Cs3RbTe2 (P-4m2)

The starting structure is a calculated one from the Open Quantum Materials Database.

How was it computed?
Our DFT code relaxed the cell in r2SCAN, with our DFT code's soft PAW datasets, plane waves to 500 eV, Gaussian smearing of 0.02 eV. That geometry also served for the hybrid DD-RSH-CAM+SOC (our DFT code). A copy was also relaxed with the hybrid HSE06 (our DFT code) and PBEsol (our DFT code).

Computing times, on virtual CPUs of a shared AMD EPYC server
Method | k-points | One run
r2SCAN (our DFT code) | 5×5×3 | 57 s on 1 CPU
PBEsol (our DFT code) | 5×5×3 | 28 s on 1 CPU
r2SCAN+D3(BJ) (our DFT code) | 5×5×3 | 34 s on 1 CPU
DD-RSH-CAM+SOC (our DFT code) | 3×3×2 | 3 min on 4 CPUs
HSE06 (our DFT code) | 3×3×2 | 72 s on 1 CPU
One run is the wall time to compute the 6-atom cell from scratch, at fixed geometry with those k-points, plus any analysis of its bands, orbitals and charges, which differs between methods. One run of DD-RSH-CAM+SOC (our DFT code) leaves out the run for its permittivity. Semilocal runs correct the energies, forces and stresses of HSE06 (our DFT code) for a coarse k-mesh, and a single run's time leaves them out.

DD-RSH-CAM is a range-separated dielectric-dependent hybrid on PBE, with full exact exchange at short range and a share 1/ε∞ at long range. Its range is here the published mean, and isn't fitted. By the cell's electronic permittivity in r2SCAN, 1/ε∞ is 30.6%. The HSE06 k-mesh is coarse, which can put its gap about 0.05 eV off.

What does the calculation predict?
Property | r2SCAN | HSE06 | PBEsol | DD-RSH-CAM+SOC
Band gap (eV) | 2.13 | 2.51 | 1.79 | 3.46
Formation energy (eV/atom) | −1.232 | −1.140 | −1.022 | n/a
Volume per atom (Å³) | 58.16 | 58.08 | 55.02 | n/a
Mean static permittivity | 5.9 | n/a | 6.3 | n/a
Bulk modulus (GPa) | n/a | 11 | 12 | n/a
Harmonic-mean electron mass (m_e) | 0.334 | 0.328 | 0.314 | n/a
Harmonic-mean hole mass (m_e) | 2.07 | 1.96 | 1.77 | n/a
Long-wavelength refractive index | 1.81 | n/a | 1.90 | n/a
Shear modulus (GPa) | n/a | 5 | 4 | n/a

In r2SCAN the gap is indirect; the valence edge is mainly Te p. Local-orbital LDA in the program SIESTA disagrees on the volume per atom, giving 50.47 Å³.

What is known of its stability?
At 0 K, r2SCAN finds no imaginary vibration at the zone centre.

Where are the atoms?
The crystal is tetragonal (P-4m2). Its primitive cell in POSCAR format:
Cs3RbTe2
1.0
-6.2727 0 0
0 -6.2727 0
0 0 8.868
Rb Te Cs
1 2 3
Direct
0 0 0.5
0 0.5 0.2563
0.5 0 0.7437
0 0 0
0.5 0.5 0
0.5 0.5 0.5